Relaxed structures: Zr3InN2

In Zr3InN2, one N atom in 12 was replaced by B or S. All runs used one cell of 36 atoms, in which the atoms and the lattice relaxed.

Zr3InN2 (P63/mmc), relaxed in HISS:
{"group": "P6_3/mmc", "cell": {"a": 3.237, "c": 20.282}, "sites": [["In", "2b", 0, 0, 0.25], ["N", "4f", "1/3", "2/3", 0.5635], ["Zr", "2a", 0, 0, 0], ["Zr", "4f", "1/3", "2/3", 0.1279]]}

B substituting for N in Zr3InN2 (P63/mmc), 1 in 12, relaxed in r2SCAN:
{"group": "P31m", "cell": {"a": 5.705, "c": 20.201}, "sites": [["B", "1a", 0, 0, 0.569], ["In", "3c", 0, 0.3308, 0.7508], ["In", "3c", 0, 0.3329, 0.2501], ["N", "1a", 0, 0, 0.9359], ["N", "2b", "1/3", "2/3", 0.5658], ["N", "2b", "1/3", "2/3", 0.9359], ["N", "3c", 0, 0.6663, 0.4317], ["N", "3c", 0, 0.6666, 0.0649], ["Zr", "1a", 0, 0, 0.128], ["Zr", "1a", 0, 0, 0.3732], ["Zr", "2b", "1/3", "2/3", 0.1279], ["Zr", "2b", "1/3", "2/3", 0.3726], ["Zr", "3c", 0, 0.3332, 0.0004], ["Zr", "3c", 0, 0.3354, 0.4985], ["Zr", "3c", 0, 0.6566, 0.6268], ["Zr", "3c", 0, 0.6664, 0.8732]]}

B substituting for N in Zr3InN2 (P63/mmc), 1 in 12, relaxed in PBEsol:
{"group": "P31m", "cell": {"a": 5.665, "c": 20.007}, "sites": [["B", "1a", 0, 0, 0.5691], ["In", "3c", 0, 0.3305, 0.7511], ["In", "3c", 0, 0.3327, 0.2499], ["N", "1a", 0, 0, 0.9348], ["N", "2b", "1/3", "2/3", 0.5662], ["N", "2b", "1/3", "2/3", 0.9349], ["N", "3c", 0, 0.6665, 0.4313], ["N", "3c", 0, 0.6666, 0.0661], ["Zr", "1a", 0, 0, 0.1273], ["Zr", "1a", 0, 0, 0.3736], ["Zr", "2b", "1/3", "2/3", 0.1273], ["Zr", "2b", "1/3", "2/3", 0.3726], ["Zr", "3c", 0, 0.3334, 0.0005], ["Zr", "3c", 0, 0.3374, 0.4983], ["Zr", "3c", 0, 0.6558, 0.6268], ["Zr", "3c", 0, 0.6664, 0.8739]]}

B substituting for N in Zr3InN2 (P63/mmc), 1 in 12, relaxed in HISS:
{"group": "P31m", "cell": {"a": 5.673, "c": 20.088}, "sites": [["B", "1a", 0, 0, 0.4313], ["In", "3c", 0, 0.6668, 0.7499], ["In", "3c", 0, 0.6688, 0.2492], ["N", "1a", 0, 0, 0.0634], ["N", "2b", "1/3", "2/3", 0.0635], ["N", "2b", "1/3", "2/3", 0.4344], ["N", "3c", 0, "1/3", 0.9356], ["N", "3c", 0, 0.3338, 0.5681], ["Zr", "1a", 0, 0, 0.6269], ["Zr", "1a", 0, 0, 0.8721], ["Zr", "2b", "1/3", "2/3", 0.627], ["Zr", "2b", "1/3", "2/3", 0.8723], ["Zr", "3c", 0, 0.3335, 0.1266], ["Zr", "3c", 0, 0.3424, 0.3735], ["Zr", "3c", 0, 0.6652, 0.5015], ["Zr", "3c", 0, 0.6669, 0.9996]]}

B substituting for N in Zr3InN2 (P63/mmc), 1 in 12, relaxed in HSE06:
{"group": "P31m", "cell": {"a": 5.688, "c": 20.098}, "sites": [["B", "1a", 0, 0, 0.5687], ["In", "3c", 0, 0.6671, 0.2501], ["In", "3c", 0, 0.669, 0.7509], ["N", "1a", 0, 0, 0.9362], ["N", "2b", "1/3", "2/3", 0.5659], ["N", "2b", "1/3", "2/3", 0.9362], ["N", "3c", 0, 0.3334, 0.0648], ["N", "3c", 0, 0.3337, 0.4316], ["Zr", "1a", 0, 0, 0.1275], ["Zr", "1a", 0, 0, 0.3737], ["Zr", "2b", "1/3", "2/3", 0.1273], ["Zr", "2b", "1/3", "2/3", 0.3734], ["Zr", "3c", 0, 0.3335, 0.8739], ["Zr", "3c", 0, 0.3427, 0.6261], ["Zr", "3c", 0, 0.6642, 0.4984], ["Zr", "3c", 0, 0.6668, 0.0004]]}

S substituting for N in Zr3InN2 (P63/mmc), 1 in 12, relaxed in r2SCAN:
{"group": "P31m", "cell": {"a": 5.69, "c": 20.481}, "sites": [["In", "3c", 0, 0.3284, 0.7544], ["In", "3c", 0, 0.3313, 0.2479], ["N", "1a", 0, 0, 0.9373], ["N", "2b", "1/3", "2/3", 0.562], ["N", "2b", "1/3", "2/3", 0.9376], ["N", "3c", 0, 0.6665, 0.0648], ["N", "3c", 0, 0.669, 0.4315], ["S", "1a", 0, 0, 0.5688], ["Zr", "1a", 0, 0, 0.127], ["Zr", "1a", 0, 0, 0.3706], ["Zr", "2b", "1/3", "2/3", 0.1274], ["Zr", "2b", "1/3", "2/3", 0.3681], ["Zr", "3c", 0, 0.3334, 0.0011], ["Zr", "3c", 0, 0.3528, 0.4942], ["Zr", "3c", 0, 0.6377, 0.633], ["Zr", "3c", 0, 0.6662, 0.8751]]}

S substituting for N in Zr3InN2 (P63/mmc), 1 in 12, relaxed in PBEsol:
{"group": "P31m", "cell": {"a": 5.65, "c": 20.268}, "sites": [["In", "3c", 0, 0.6684, 0.7521], ["In", "3c", 0, 0.6718, 0.2457], ["N", "1a", 0, 0, 0.0639], ["N", "2b", "1/3", "2/3", 0.0636], ["N", "2b", "1/3", "2/3", 0.4369], ["N", "3c", 0, 0.3314, 0.5694], ["N", "3c", 0, 0.3335, 0.934], ["S", "1a", 0, 0, 0.4304], ["Zr", "1a", 0, 0, 0.6292], ["Zr", "1a", 0, 0, 0.8735], ["Zr", "2b", "1/3", "2/3", 0.6314], ["Zr", "2b", "1/3", "2/3", 0.8732], ["Zr", "3c", 0, 0.3337, 0.1245], ["Zr", "3c", 0, 0.3627, 0.3676], ["Zr", "3c", 0, 0.649, 0.5054], ["Zr", "3c", 0, 0.6666, 0.9989]]}

S substituting for N in Zr3InN2 (P63/mmc), 1 in 12, relaxed in HISS:
{"group": "P31m", "cell": {"a": 5.652, "c": 20.391}, "sites": [["In", "3c", 0, 0.6687, 0.7521], ["In", "3c", 0, 0.6713, 0.2457], ["N", "1a", 0, 0, 0.0619], ["N", "2b", "1/3", "2/3", 0.0617], ["N", "2b", "1/3", "2/3", 0.4384], ["N", "3c", 0, 0.3308, 0.5678], ["N", "3c", 0, 0.3335, 0.9359], ["S", "1a", 0, 0, 0.4318], ["Zr", "1a", 0, 0, 0.6293], ["Zr", "1a", 0, 0, 0.873], ["Zr", "2b", "1/3", "2/3", 0.6318], ["Zr", "2b", "1/3", "2/3", 0.8729], ["Zr", "3c", 0, 0.3338, 0.1248], ["Zr", "3c", 0, 0.3614, 0.3672], ["Zr", "3c", 0, 0.6472, 0.5057], ["Zr", "3c", 0, 0.6667, 0.9989]]}

S substituting for N in Zr3InN2 (P63/mmc), 1 in 12, relaxed in HSE06:
{"group": "P31m", "cell": {"a": 5.666, "c": 20.402}, "sites": [["In", "3c", 0, 0.6685, 0.2477], ["In", "3c", 0, 0.6714, 0.7545], ["N", "1a", 0, 0, 0.9375], ["N", "2b", "1/3", "2/3", 0.5621], ["N", "2b", "1/3", "2/3", 0.9378], ["N", "3c", 0, 0.3311, 0.4316], ["N", "3c", 0, 0.3335, 0.0646], ["S", "1a", 0, 0, 0.5687], ["Zr", "1a", 0, 0, 0.1264], ["Zr", "1a", 0, 0, 0.371], ["Zr", "2b", "1/3", "2/3", 0.1267], ["Zr", "2b", "1/3", "2/3", 0.3685], ["Zr", "3c", 0, 0.3338, 0.8757], ["Zr", "3c", 0, 0.362, 0.6325], ["Zr", "3c", 0, 0.6475, 0.4944], ["Zr", "3c", 0, 0.6666, 0.0011]]}
